Relaxed structures: Mg2Zn3O5

Hydrostatic pressure was applied to Mg2Zn3O5. The atoms and the lattice relaxed at each pressure.

Mg2Zn3O5 (I-4m2), relaxed in r2SCAN (VASP):
{"group": "I-4m2", "cell": {"a": 3.228, "c": 22.724}, "sites": [["Mg", "4e", 0, 0, 0.3], ["O", "2d", 0, 0.5, 0.75], ["O", "4f", 0, 0.5, 0.151], ["O", "4f", 0, 0.5, 0.5502], ["Zn", "2b", 0, 0, 0.5], ["Zn", "4e", 0, 0, 0.1004]]}

Mg2Zn3O5 (I-4m2), relaxed in LDA (SIESTA):
{"group": "I-4m2", "cell": {"a": 3.208, "c": 22.379}, "sites": [["Mg", "4e", 0, 0, 0.199], ["O", "2c", 0, 0.5, 0.25], ["O", "4f", 0, 0.5, 0.0495], ["O", "4f", 0, 0.5, 0.6491], ["Zn", "2a", 0, 0, 0], ["Zn", "4e", 0, 0, 0.4009]]}

Mg2Zn3O5 (I-4m2), at 1.5 GPa, relaxed in r2SCAN (VASP):
{"group": "I-4m2", "cell": {"a": 3.219, "c": 22.626}, "sites": [["Mg", "4e", 0, 0, 0.3], ["O", "2d", 0, 0.5, 0.75], ["O", "4f", 0, 0.5, 0.1511], ["O", "4f", 0, 0.5, 0.5502], ["Zn", "2b", 0, 0, 0.5], ["Zn", "4e", 0, 0, 0.1006]]}

Mg2Zn3O5 (I-4m2), at 1.5 GPa, relaxed in PBEsol (VASP):
{"group": "I-4m2", "cell": {"a": 3.226, "c": 22.558}, "sites": [["Mg", "4e", 0, 0, 0.3004], ["O", "2d", 0, 0.5, 0.75], ["O", "4f", 0, 0.5, 0.1504], ["O", "4f", 0, 0.5, 0.55], ["Zn", "2b", 0, 0, 0.5], ["Zn", "4e", 0, 0, 0.1001]]}

Mg2Zn3O5 (I-4m2), at 1.5 GPa, relaxed in LDA (SIESTA):
{"group": "I-4m2", "cell": {"a": 3.199, "c": 22.285}, "sites": [["Mg", "4e", 0, 0, 0.199], ["O", "2c", 0, 0.5, 0.25], ["O", "4f", 0, 0.5, 0.0495], ["O", "4f", 0, 0.5, 0.6492], ["Zn", "2a", 0, 0, 0], ["Zn", "4e", 0, 0, 0.4008]]}

Mg2Zn3O5 (I-4m2), at 3 GPa, relaxed in r2SCAN (VASP):
{"group": "I-4m2", "cell": {"a": 3.209, "c": 22.529}, "sites": [["Mg", "4e", 0, 0, 0.2999], ["O", "2d", 0, 0.5, 0.75], ["O", "4f", 0, 0.5, 0.1512], ["O", "4f", 0, 0.5, 0.5503], ["Zn", "2b", 0, 0, 0.5], ["Zn", "4e", 0, 0, 0.1006]]}

Mg2Zn3O5 (I-4m2), at 3 GPa, relaxed in PBEsol (VASP):
{"group": "I-4m2", "cell": {"a": 3.216, "c": 22.467}, "sites": [["Mg", "4e", 0, 0, 0.3003], ["O", "2d", 0, 0.5, 0.75], ["O", "4f", 0, 0.5, 0.1505], ["O", "4f", 0, 0.5, 0.55], ["Zn", "2b", 0, 0, 0.5], ["Zn", "4e", 0, 0, 0.1002]]}

Mg2Zn3O5 (I-4m2), at 3 GPa, relaxed in LDA (SIESTA):
{"group": "I-4m2", "cell": {"a": 3.19, "c": 22.195}, "sites": [["Mg", "4e", 0, 0, 0.3009], ["O", "2d", 0, 0.5, 0.75], ["O", "4f", 0, 0.5, 0.1493], ["O", "4f", 0, 0.5, 0.5496], ["Zn", "2b", 0, 0, 0.5], ["Zn", "4e", 0, 0, 0.0993]]}

Mg2Zn3O5 (I-4m2), at 6 GPa, relaxed in r2SCAN (VASP):
{"group": "I-4m2", "cell": {"a": 3.193, "c": 22.338}, "sites": [["Mg", "4e", 0, 0, 0.2999], ["O", "2d", 0, 0.5, 0.75], ["O", "4f", 0, 0.5, 0.1513], ["O", "4f", 0, 0.5, 0.5503], ["Zn", "2b", 0, 0, 0.5], ["Zn", "4e", 0, 0, 0.1007]]}

Mg2Zn3O5 (I-4m2), at 6 GPa, relaxed in PBEsol (VASP):
{"group": "I-4m2", "cell": {"a": 3.197, "c": 22.291}, "sites": [["Mg", "4e", 0, 0, 0.3002], ["O", "2d", 0, 0.5, 0.75], ["O", "4f", 0, 0.5, 0.1506], ["O", "4f", 0, 0.5, 0.5501], ["Zn", "2b", 0, 0, 0.5], ["Zn", "4e", 0, 0, 0.1003]]}

Mg2Zn3O5 (I-4m2), at 6 GPa, relaxed in LDA (SIESTA):
{"group": "I-4m2", "cell": {"a": 3.174, "c": 22.018}, "sites": [["Mg", "4e", 0, 0, 0.3008], ["O", "2d", 0, 0.5, 0.75], ["O", "4f", 0, 0.5, 0.1496], ["O", "4f", 0, 0.5, 0.5497], ["Zn", "2b", 0, 0, 0.5], ["Zn", "4e", 0, 0, 0.0995]]}
